Computed properties of Sc4Se3Te3 (Cm)

Sc4Se3Te3 was derived from Sb4Se3Te3 (Cm; itself made from Sb2Te3 by substitution) by replacing Sb by Sc.

How was it computed?
Structure relaxed by PBE+D3(BJ) in the program VASP.

Computing times, on virtual CPUs of a shared server
Method | k-points | One run
PBE+D3(BJ) (VASP) | 8×8×3 | 3.4 min on 4 CPUs
One run is the wall time to compute the 10-atom cell from scratch, at fixed geometry with those k-points, plus any analysis of its bands, orbitals and charges, which differs between methods.

An atom moved by 1.3 Å as the cell relaxed, so its bonds may not be those that it was built with. The density of states is a broadened average over interpolated bands, and can be 20% or more from the value at the Fermi level itself.

Where are the atoms?
The crystal is monoclinic, Cm (No. 8), with a = 14.065 Å, b = 3.685 Å, c = 9.154 Å, β = 98.2°. Its sites are Se 2a (0.1979, 0, 0.606), 2a (0.4709, 0, 0.698), 2a (0.5934, 0, 0.040); Sc 2a (0.0965, 0, 0.822), 2a (0.9494, 0, 0.140), 2a (0.8298, 0, 0.713), 2a (0.1831, 0, 0.263); Te 2a (0.8299, 0, 0.375), 2a (0.5408, 0, 0.363), 2a (0.3082, 0, 0.982).

What does the calculation predict?
Method | Formation energy (eV/atom) | Volume per atom (Å³) | Density of states at E_F (states/eV per atom)
PBE+D3(BJ) | −1.314 | 23.48 | 0.16

It has no band gap in PBE+D3(BJ), and the states at the Fermi level are mainly Sc d.